Relaxed structures: BiFeO3

Hydrostatic pressure was applied to BiFeO3. The atoms and the lattice relaxed at each pressure.

BiFeO3 (R3c), at 1.5 GPa, spin-polarized, relaxed in PBE (GPAW):
{"group": "R3c", "cell": {"a": 5.61, "c": 13.909}, "sites": [["Bi", "6a", 0, 0, 0.4986], ["Fe", "6a", 0, 0, 0.2223], ["O", "18b", 0.1009, 0.3512, 0.2854]]}

BiFeO3 (R3c), at 3 GPa, spin-polarized, relaxed in PBE (GPAW):
{"group": "R3c", "cell": {"a": 5.594, "c": 13.796}, "sites": [["Bi", "6a", 0, 0, 0.0029], ["Fe", "6a", 0, 0, 0.2776], ["O", "18b", 0.0182, 0.4338, 0.0475]]}

BiFeO3 (R3c), at 4.5 GPa, spin-polarized, relaxed in PBE (GPAW):
{"group": "R3c", "cell": {"a": 5.579, "c": 13.691}, "sites": [["Bi", "6a", 0, 0, 0.0043], ["Fe", "6a", 0, 0, 0.2775], ["O", "18b", 0.0184, 0.4334, 0.0471]]}

BiFeO3 (R3c), at 6 GPa, spin-polarized, relaxed in PBE (GPAW):
{"group": "R3c", "cell": {"a": 5.566, "c": 13.593}, "sites": [["Bi", "6a", 0, 0, 0.4944], ["Fe", "6a", 0, 0, 0.2227], ["O", "18b", 0.0998, 0.352, 0.2866]]}
